Relaxed structures: CuInTe2

Films of CuInTe2 with (110) faces were cut to different thicknesses. Each has the bulk's composition, and bare surfaces. The in-plane lattice was held at the bulk's, and all atoms relaxed.

The (110) surface of CuInTe2 (I-42d), 4.4 Å film, relaxed in PBEsol (GPAW):
8
Lattice="7.5691 0.0001 0 -2.538 7.1309 0 0 0 15.5079" pbc="T T F"
Te 0.86 4.394 6.356
Te 6.29 1.227 6.55
In 1.583 6.815 7.325
Cu -1.197 3.609 7.534
Cu 2.587 3.609 7.974
In -2.202 6.815 8.183
Te 2.506 1.227 8.958
Te 4.645 4.394 9.152

The (110) surface of CuInTe2 (I-42d), 6.6 Å film, relaxed in PBEsol (GPAW):
12
Lattice="7.5691 0.0001 0 -2.538 7.1309 0 0 0 17.694" pbc="T T F"
Te 6.301 0.96 6.514
Te 1.101 4.272 6.477
Cu -1.059 3.354 7.316
In 1.484 6.778 7.446
Te 4.64 4.384 8.639
In 7.543 0.019 8.847
Cu 1.973 3.949 8.847
Te 2.457 1.289 9.055
In -0.857 3.46 10.248
Cu 1.516 7.004 10.378
Te 6.24 0.873 11.18
Te 1.376 4.662 11.217

The (110) surface of CuInTe2 (I-42d), 8.7 Å film, relaxed in PBEsol (GPAW):
16
Lattice="7.5691 0.0001 0 -2.538 7.1309 0 0 0 19.88" pbc="T T F"
Te 1.17 4.264 6.423
Te 6.326 1.001 6.496
Cu -0.985 3.379 7.265
In 1.481 6.796 7.307
Cu 2.316 3.805 8.661
Te 4.835 4.415 8.708
In 7.519 0.088 8.853
Te 2.515 1.21 9.072
Te 1.246 4.775 10.808
In 6.25 3.653 11.027
Cu 3.585 0.24 11.219
Te 6.103 0.85 11.172
In 2.75 3.231 12.573
Cu -2.254 6.945 12.615
Te 5.057 4.567 13.384
Te 2.439 0.699 13.457
